Relaxed structures: RuPdSi2

Films of RuPdSi2 with (001) faces were cut to different thicknesses. Each has the bulk's composition, and bare surfaces. The in-plane lattice was held at the bulk's, and all atoms relaxed.

The (001) surface of RuPdSi2 (P21), 4.7 Å film, relaxed in PBEsol (Quantum ESPRESSO):
8
Lattice="4.7087 0 0 0 4.7173 0 0 0 16.8652" pbc="T T F"
Pd 1.912 2 6.919
Si 2.79 4.315 7.031
Si 4.277 1.989 7.568
Ru 0.438 4.338 7.695
Ru 2.792 0.665 9.171
Si 1.923 3.014 9.297
Si 0.436 0.688 9.834
Pd 4.266 3.004 9.947

The (001) surface of RuPdSi2 (P21), 9.4 Å film, relaxed in PBEsol (Quantum ESPRESSO):
16
Lattice="4.7087 0 0 0 4.7173 0 0 0 21.5893" pbc="T T F"
Si 4.095 0.933 6.682
Pd 1.802 1.737 6.683
Si 3.103 3.378 7.893
Ru 0.71 4.125 7.957
Si 0.696 1.761 8.826
Ru 3 0.872 9.051
Pd 3.927 3.22 10.307
Si 1.503 4.193 10.286
Si 3.857 0.953 11.303
Pd 1.573 1.926 11.282
Ru 0.646 4.274 12.538
Si 3.05 3.385 12.763
Ru 3.064 1.021 13.632
Si 0.748 1.768 13.696
Pd 4.156 3.409 14.907
Si 1.741 4.214 14.907

The (001) surface of RuPdSi2 (P21), 14.2 Å film, relaxed in PBEsol (Quantum ESPRESSO):
24
Lattice="4.7087 0 0 0 4.7173 0 0 0 26.3135" pbc="T T F"
Si 4.119 0.887 6.667
Pd 1.829 1.717 6.676
Si 3.13 3.351 7.907
Ru 0.736 4.105 7.965
Si 0.711 1.746 8.812
Ru 3.035 0.863 9.031
Pd 3.959 3.231 10.329
Si 1.53 4.206 10.3
Pd 1.602 1.912 11.245
Si 3.891 0.944 11.295
Ru 0.663 4.271 12.609
Si 3.048 3.385 12.778
Si 0.693 1.905 13.535
Ru 3.018 1.019 13.704
Si 1.536 4.345 15.019
Pd 3.956 3.377 15.069
Si 3.884 1.083 16.014
Pd 1.605 2.058 15.984
Ru 0.68 4.426 17.282
Si 3.066 3.543 17.502
Ru 3.09 1.184 18.348
Si 0.776 1.939 18.406
Pd 4.184 3.572 19.637
Si 1.764 4.402 19.646
